Crystal record: Hf3Ti2Te10 (P-3m1)

Hf3Ti2Te10 was modelled from Hf3V2Se10 (P-3m1; itself made from HfSe2 by substitution) by replacing Se by Te, then replacing V by Ti.

Method
GPAW relaxed the cell in PBE+D3(BJ), with GPAW's PBE PAW data sets, plane waves to 550 eV, Gaussian smearing of 0.1 eV, D3(BJ) dispersion.

Computing times, on virtual CPUs of a shared server
Method | k-points | One run
PBE+D3(BJ) (GPAW) | 9×9×1 | 2.7 min on 8 CPUs
One run is the wall time to compute the 15-atom cell from scratch, at fixed geometry with those k-points, plus any analysis of its bands, orbitals and charges, which differs between methods.

The density of states is a broadened average over interpolated bands, and can be 20% or more from the value at the Fermi level itself.

Structure
The crystal is trigonal, P-3m1 (No. 164), with a = 3.802 Å, c = 32.291 Å. Its sites are Ti 2c (0, 0, 0.1988); Te 2d (1/3, 2/3, 0.2509), 2d (2/3, 1/3, 0.3411), 2d (1/3, 2/3, 0.0567), 2d (2/3, 1/3, 0.1467), 2d (1/3, 2/3, 0.4544); Hf 2c (0, 0, 0.3977), 1a (0, 0, 0).

Properties
Property | PBE+D3(BJ)
Formation energy (eV/atom) | −0.766
Volume per atom (Å³) | 26.95
Density of states within 0.4 eV of E_F (states/eV per atom) | 0.39

It has no band gap in PBE+D3(BJ), and the states at the Fermi level are mainly Ti d, Te p and Hf d.